VPd2Au2 (I4/mmm)

The starting structure is a calculated one from the Alexandria database (agm005813693).

r2SCAN: meta-GGA DFT (our DFT code), gave the structure
HSE06: hybrid DFT (our DFT code), at the r2SCAN geometry
PBEsol: plane-wave DFT (our DFT code), relaxed for itself
PET-OMat-S: machine-learned potential, relaxed for itself

Computing times, on virtual CPUs of a shared AMD EPYC server
Method | k-points | One run
r2SCAN (our DFT code) | 13×13×13 | 75 s on 1 CPU
r2SCAN (VASP) | 13×13×13 | not given
PBEsol (our DFT code) | 13×13×13 | 59 s on 1 CPU
MS-B86bl (VASP) | 13×13×13 | not given
r2SCAN+SOC (our DFT code) | 13×13×13 | 87 s on 2 CPUs
HSE06 (our DFT code) | 12×12×12 | 37 s on 16 CPUs
PET-OMat-S | n/a | under 1 s on 1 CPU
One run is the wall time to compute the 5-atom cell from scratch, at fixed geometry with those k-points, plus any analysis of its bands, orbitals and charges, which differs between methods.

HSE06 tends to make a metal's bands too wide and its moments too large, so a GGA is often nearer to measurement. The density of states is a broadened average over interpolated bands, and can be 20% or more from the value at the Fermi level itself.

data_VPd2Au2
_symmetry_space_group_name_H-M 'I4/mmm'
_symmetry_Int_Tables_number 139
_cell_length_a 2.791
_cell_length_b 2.791
_cell_length_c 19.999
_cell_angle_alpha 90
_cell_angle_beta 90
_cell_angle_gamma 90
loop_
_atom_site_label
_atom_site_fract_x
_atom_site_fract_y
_atom_site_fract_z
V1 0 0 0
Pd1 0 0 0.4119
Au1 0 0 0.1948

At 0 K, PBEsol finds no imaginary vibration at the zone centre.

Property | r2SCAN | HSE06 | PBEsol | PET-OMat-S
Formation energy (eV/atom) | −0.155 | n/a | −0.163 | −0.171
Volume per atom (Å³) | 15.58 | n/a | 15.18 | 15.94
Bulk modulus (GPa) | n/a | n/a | 193 | 147
Density of states at E_F (states/eV per atom) | 0.83 | 0.55 | 0.86 | n/a
Shear modulus (GPa) | n/a | n/a | 56 | 41
Debye temperature from elasticity (K) | n/a | n/a | 267 | 231
Highest phonon at Γ (cm⁻¹) | n/a | n/a | 264 | 248

It has no band gap in r2SCAN, and the states at the Fermi level are mainly V d and Pd d. It has none in HSE06 either.